Mg2Pd5Al (Pbam)

The starting structure is a calculated one from the Alexandria database (agm005976092).

How was it computed?
r2SCAN: meta-GGA DFT (our DFT code), gave the structure
HSE06: hybrid DFT (our DFT code), at the r2SCAN geometry
PBEsol: plane-wave DFT (our DFT code), relaxed for itself
PET-OMat-S: machine-learned potential, relaxed for itself

Computing times, on virtual CPUs of a shared AMD EPYC server
Method | k-points | One run
r2SCAN (our DFT code) | 6×3×8 | 1.8 min on 1 CPU
r2SCAN (VASP) | 6×3×8 | not given
PBEsol (our DFT code) | 6×3×8 | 63 s on 1 CPU
r2SCAN+SOC (our DFT code) | 6×3×8 | 66 s on 4 CPUs
HSE06 (our DFT code) | 6×3×8 | 65 s on 8 CPUs
HISS (our DFT code) | 6×3×8 | 61 s on 8 CPUs
PET-OMat-S | n/a | under 1 s on 1 CPU
One run is the wall time to compute the 16-atom cell from scratch, at fixed geometry with those k-points, plus any analysis of its bands, orbitals and charges, which differs between methods.

HSE06 tends to make a metal's bands too wide and its moments too large, so a GGA is often nearer to measurement. The density of states is a broadened average over interpolated bands, and can be 20% or more from the value at the Fermi level itself.

What does the calculation predict?
Property | r2SCAN | HSE06 | PBEsol | PET-OMat-S
Formation energy (eV/atom) | −0.768 | n/a | −0.752 | −0.759
Volume per atom (Å³) | 14.89 | n/a | 14.68 | 15.34
Bulk modulus (GPa) | n/a | n/a | 144 | 124
Density of states within 0.4 eV of E_F (states/eV per atom) | 0.22 | 0.18 | 0.24 | n/a
Shear modulus (GPa) | n/a | n/a | 59 | 50
Debye temperature from elasticity (K) | n/a | n/a | 357 | 332
Highest phonon at Γ (cm⁻¹) | n/a | n/a | 326 | 309

It has no band gap in r2SCAN. It has none in HSE06 or HISS either. The force field EAM disagrees on the shear modulus, giving 31 GPa.

What is known of its stability?
At 0 K, PBEsol finds no imaginary vibration at the zone centre.

Where are the atoms?
The crystal is orthorhombic (Pbam). Its primitive cell in POSCAR format:
Mg2Pd5Al
1.0
5.4399 0 0
0 10.6172 0
0 0 4.1257
Mg Al Pd
4 2 10
Direct
0.1688 0.1402 0
0.8312 0.8598 0
0.6688 0.3598 0
0.3312 0.6402 0
0 0.5 0.5
0.5 0 0.5
0 0 0.5
0.5 0.5 0.5
0.1806 0.3943 0
0.8194 0.6057 0
0.6806 0.1057 0
0.3194 0.8943 0
0.0839 0.7377 0.5
0.9161 0.2623 0.5
0.5839 0.7623 0.5
0.4161 0.2377 0.5